Relaxed structures: Ge2HfN4

Biaxial strain was applied to Ge2HfN4 in the (010) plane. Positive strain is tensile. Indices refer to the conventional cell of the ordered crystal (Pm). The atoms and the rest of the lattice relaxed, so that the only stress is the imposed one.

Ge2HfN4 (Pm), relaxed in PBEsol (GPAW):
{"group": "Pm", "cell": {"a": 8.106, "b": 3.198, "c": 8.305, "beta": 116.06}, "sites": [["Ge", "1a", 0.6071, 0, 0.7663], ["Ge", "1b", 0.4131, 0.5, 0.2523], ["Ge", "1b", 0.7548, 0.5, 0.1536], ["Ge", "1b", 0.8214, 0.5, 0.5648], ["Hf", "1a", 0.156, 0, 0.4237], ["Hf", "1a", 0.2309, 0, 0.8454], ["N", "1a", 0.345, 0, 0.323], ["N", "1a", 0.3573, 0, 0.686], ["N", "1a", 0.6937, 0, 0.0183], ["N", "1a", 0.9665, 0, 0.6276], ["N", "1b", 0.0012, 0.5, 0.3107], ["N", "1b", 0.3017, 0.5, 0.0041], ["N", "1b", 0.6628, 0.5, 0.3226], ["N", "1b", 0.6884, 0.5, 0.7015]]}

Ge2HfN4 (Pm), +1.5% biaxial strain in the (010) plane, relaxed in PBEsol (GPAW):
{"group": "Pm", "cell": {"a": 8.228, "b": 3.173, "c": 8.43, "beta": 116.06}, "sites": [["Ge", "1a", 0.6049, 0, 0.7688], ["Ge", "1b", 0.4153, 0.5, 0.2479], ["Ge", "1b", 0.7577, 0.5, 0.1578], ["Ge", "1b", 0.8178, 0.5, 0.5668], ["Hf", "1a", 0.1613, 0, 0.422], ["Hf", "1a", 0.2292, 0, 0.8415], ["N", "1a", 0.3444, 0, 0.318], ["N", "1a", 0.3559, 0, 0.6846], ["N", "1a", 0.6947, 0, 0.0203], ["N", "1a", 0.9632, 0, 0.6322], ["N", "1b", 0.0027, 0.5, 0.3131], ["N", "1b", 0.3044, 0.5, 0.0016], ["N", "1b", 0.6642, 0.5, 0.3242], ["N", "1b", 0.6842, 0.5, 0.701]]}

Ge2HfN4 (Pm), +3% biaxial strain in the (010) plane, relaxed in PBEsol (GPAW):
{"group": "Pm", "cell": {"a": 8.349, "b": 3.152, "c": 8.555, "beta": 116.06}, "sites": [["Ge", "1a", 0.6024, 0, 0.7709], ["Ge", "1b", 0.4177, 0.5, 0.2438], ["Ge", "1b", 0.7607, 0.5, 0.1617], ["Ge", "1b", 0.8144, 0.5, 0.569], ["Hf", "1a", 0.1666, 0, 0.4199], ["Hf", "1a", 0.2272, 0, 0.8379], ["N", "1a", 0.3449, 0, 0.3137], ["N", "1a", 0.3541, 0, 0.6831], ["N", "1a", 0.6957, 0, 0.0225], ["N", "1a", 0.9595, 0, 0.637], ["N", "1b", 0.0051, 0.5, 0.315], ["N", "1b", 0.3061, 0.5, 0.9991], ["N", "1b", 0.6657, 0.5, 0.3256], ["N", "1b", 0.6799, 0.5, 0.7009]]}

Ge2HfN4 (Pm), +4.5% biaxial strain in the (010) plane, relaxed in PBEsol (GPAW):
{"group": "Pm", "cell": {"a": 8.471, "b": 3.133, "c": 8.679, "beta": 116.06}, "sites": [["Ge", "1a", 0.6, 0, 0.7724], ["Ge", "1b", 0.4199, 0.5, 0.2403], ["Ge", "1b", 0.7632, 0.5, 0.165], ["Ge", "1b", 0.8115, 0.5, 0.571], ["Hf", "1a", 0.1711, 0, 0.4179], ["Hf", "1a", 0.2256, 0, 0.8348], ["N", "1a", 0.3456, 0, 0.31], ["N", "1a", 0.3523, 0, 0.6817], ["N", "1a", 0.6966, 0, 0.0247], ["N", "1a", 0.9563, 0, 0.6411], ["N", "1b", 0.0076, 0.5, 0.3164], ["N", "1b", 0.307, 0.5, 0.9967], ["N", "1b", 0.667, 0.5, 0.3269], ["N", "1b", 0.6763, 0.5, 0.701]]}

Ge2HfN4 (Pm), +4.5% biaxial strain in the (010) plane, other dimensions held, relaxed in PBEsol (GPAW):
{"group": "Pm", "cell": {"a": 8.471, "b": 3.198, "c": 8.679, "beta": 116.06}, "sites": [["Ge", "1a", 0.6003, 0, 0.7738], ["Ge", "1b", 0.4189, 0.5, 0.2381], ["Ge", "1b", 0.7651, 0.5, 0.1663], ["Ge", "1b", 0.811, 0.5, 0.5726], ["Hf", "1a", 0.1715, 0, 0.4162], ["Hf", "1a", 0.2252, 0, 0.8348], ["N", "1a", 0.3447, 0, 0.3063], ["N", "1a", 0.3516, 0, 0.6808], ["N", "1a", 0.6987, 0, 0.0269], ["N", "1a", 0.9543, 0, 0.6427], ["N", "1b", 0.0102, 0.5, 0.318], ["N", "1b", 0.3063, 0.5, 0.9938], ["N", "1b", 0.6671, 0.5, 0.3273], ["N", "1b", 0.6753, 0.5, 0.7027]]}
